Relaxed structures: Bi4Te4SeS

In Bi4Te4SeS, every Bi atom was replaced by As or Sb. Each began in the structure of Bi4Te4SeS, and the atoms and the lattice relaxed within its symmetry.

Bi4Te4SeS (P2/m), relaxed in LDA (VASP):
{"group": "P2/m", "cell": {"a": 7.362, "b": 4.251, "c": 10.026, "beta": 104.17}, "sites": [["Bi", "2m", 0.3897, 0, 0.1823], ["Bi", "2n", 0.1027, 0.5, 0.8234], ["S", "1a", 0, 0, 0], ["Se", "1e", 0.5, 0.5, 0], ["Te", "2m", 0.2123, 0, 0.6421], ["Te", "2n", 0.287, 0.5, 0.3661]]}

As4Te4SeS (P2/m), relaxed in rVV10 (our DFT code):
{"group": "P2/m", "cell": {"a": 6.965, "b": 4.023, "c": 10.039, "beta": 103.23}, "sites": [["As", "2m", 0.3876, 0, 0.1731], ["As", "2n", 0.107, 0.5, 0.833], ["S", "1a", 0, 0, 0], ["Se", "1e", 0.5, 0.5, 0], ["Te", "2m", 0.2206, 0, 0.6651], ["Te", "2n", 0.2784, 0.5, 0.3424]]}

As4Te4SeS (P2/m), relaxed in r2SCAN+rVV10 (our DFT code):
{"group": "P2/m", "cell": {"a": 6.803, "b": 3.927, "c": 10.044, "beta": 102.98}, "sites": [["As", "2m", 0.3866, 0, 0.168], ["As", "2n", 0.108, 0.5, 0.838], ["S", "1a", 0, 0, 0], ["Se", "1e", 0.5, 0.5, 0], ["Te", "2m", 0.2226, 0, 0.6729], ["Te", "2n", 0.2766, 0.5, 0.3346]]}

As4Te4SeS (P2/m), relaxed in HSE06+D3(BJ) (our DFT code):
{"group": "P2/m", "cell": {"a": 6.693, "b": 3.863, "c": 9.586, "beta": 103.46}, "sites": [["As", "2m", 0.388, 0, 0.1728], ["As", "2n", 0.106, 0.5, 0.8342], ["S", "1a", 0, 0, 0], ["Se", "1e", 0.5, 0.5, 0], ["Te", "2m", 0.218, 0, 0.6622], ["Te", "2n", 0.2809, 0.5, 0.3464]]}

As4Te4SeS (P2/m), relaxed in LDA (CP2K):
{"group": "P2/m", "cell": {"a": 6.75, "b": 3.897, "c": 9.778, "beta": 103.21}, "sites": [["As", "2m", 0.3856, 0, 0.1679], ["As", "2n", 0.1081, 0.5, 0.8377], ["S", "1a", 0, 0, 0], ["Se", "1e", 0.5, 0.5, 0], ["Te", "2m", 0.2211, 0, 0.6672], ["Te", "2n", 0.278, 0.5, 0.3404]]}

Sb4Te4SeS (P2/m), relaxed in rVV10 (our DFT code):
{"group": "P2/m", "cell": {"a": 7.399, "b": 4.269, "c": 10.297, "beta": 103.89}, "sites": [["S", "1a", 0, 0, 0], ["Sb", "2m", 0.3902, 0, 0.1796], ["Sb", "2n", 0.1035, 0.5, 0.8269], ["Se", "1e", 0.5, 0.5, 0], ["Te", "2m", 0.2145, 0, 0.6515], ["Te", "2n", 0.2844, 0.5, 0.3567]]}

Sb4Te4SeS (P2/m), relaxed in LDA (VASP):
{"group": "P2/m", "cell": {"a": 7.182, "b": 4.143, "c": 9.902, "beta": 104.08}, "sites": [["S", "1a", 0, 0, 0], ["Sb", "2m", 0.3894, 0, 0.1786], ["Sb", "2n", 0.1032, 0.5, 0.8281], ["Se", "1e", 0.5, 0.5, 0], ["Te", "2m", 0.2127, 0, 0.6474], ["Te", "2n", 0.2863, 0.5, 0.3615]]}

Sb4Te4SeS (P2/m), relaxed in HSE06+D3(BJ) (our DFT code):
{"group": "P2/m", "cell": {"a": 7.113, "b": 4.105, "c": 9.94, "beta": 103.77}, "sites": [["S", "1a", 0, 0, 0], ["Sb", "2m", 0.389, 0, 0.1791], ["Sb", "2n", 0.104, 0.5, 0.8282], ["Se", "1e", 0.5, 0.5, 0], ["Te", "2m", 0.2144, 0, 0.6499], ["Te", "2n", 0.2846, 0.5, 0.3595]]}
